LuCo9Si4 (I4/mcm)

The starting structure is that of TbCo9Si4 (I4/mcm), with Tb replaced by Lu.

VASP relaxed the atoms and the lattice in PBE, with PBE PAW potentials (Si, Co, Lu_3), a 520 eV cutoff, Gaussian smearing of 0.1 eV and 5×5×5 k-points along the computed cell's own vectors. The spins are collinear and spin–orbit coupling is left out, so no moment has an orbital part. An atom's moment is the part within a sphere round it, so the atoms' moments needn't add up to the cell's. In a test, such moments on V to Ni lay typically 0.2 to 0.4 μB from measured ordered moments. In a test, a search of spin orders like the one below ended with antiparallel spins for three in four known antiferromagnets, and with parallel ones for seven in eight ferromagnets.

Computing times, on virtual CPUs of a shared server
Method | k-points | Work | Runs | Total CPU time
PBE (VASP) | 5×5×5 | 1 cell of 28 atoms, relaxed | 4 | 4.8 h
A total includes any relaxation, mostly from another method's geometry, and further runs for band edges, spin states, other properties or references, whose cells and meshes can differ.

The PBE formation energy is against the pure elements, each relaxed by the same method, and has no fitted corrections. In a test on known compounds, such values lay typically 0.05 eV per atom from measured enthalpies, and over 0.18 in one case of ten. It doesn't show whether the crystal is stable against other compounds.

Net spin moment of the 28-atom cell: PBE gives 9.94 μB
Formation energy: PBE gives −0.476 eV/atom
Volume: PBE gives 11.98 Å³ per atom

In PBE the state given has parallel spins, and no gap or one of under 0.1 eV. Its spins started with sizes of 2.5 μB on Co. The crystal was first relaxed from a start with parallel spins, and two other patterns of signs were then tried at that geometry. The first state is the one given. The nearest other had antiparallel spins that cancel, and lay 4 meV per atom of Co above it. So small a difference leaves the true order open. The relaxation kept the symmetry of the atoms and their starting spins. Any distortions of under 0.02 Å were then averaged out.

The crystal is tetragonal, I4/mcm (No. 140), with a = 7.669 Å, c = 11.406 Å. These and the sites are of the conventional cell, and the computed one has 28 atoms.

Element | Site | Position | Spin moment in PBE (μB)
Si | 16l | 0.3326, 0.1674, 0.1224 | −0.02
Co | 16k | 0.0706, 0.1972, 0 | 0.94
Co | 16l | 0.1328, 0.3672, 0.1809 | 0.32
Co | 4d | 0, 1/2, 0 | 0.31
Lu | 4a | 0, 0, 1/4 | −0.07